Relaxed structures: Fe3CoPt4

In Fe3CoPt4, every Fe atom was replaced by Si, Mn or Ni. Each began in the structure of Fe3CoPt4, and the atoms and the lattice relaxed within its symmetry.

Si3CoPt4 (C2/m), held on the lattice of Fe3CoPt4, relaxed in PBEsol (VASP):
{"group": "C2/m", "cell": {"a": 8.329, "b": 3.788, "c": 7.576, "beta": 117.06}, "sites": [["Co", "2c", 0, 0, 0.5], ["Pt", "4i", 0.1905, 0.5, 0.0771], ["Pt", "4i", 0.2257, 0, 0.3531], ["Si", "2a", 0, 0, 0], ["Si", "4i", 0.0004, 0.5, 0.6995]]}
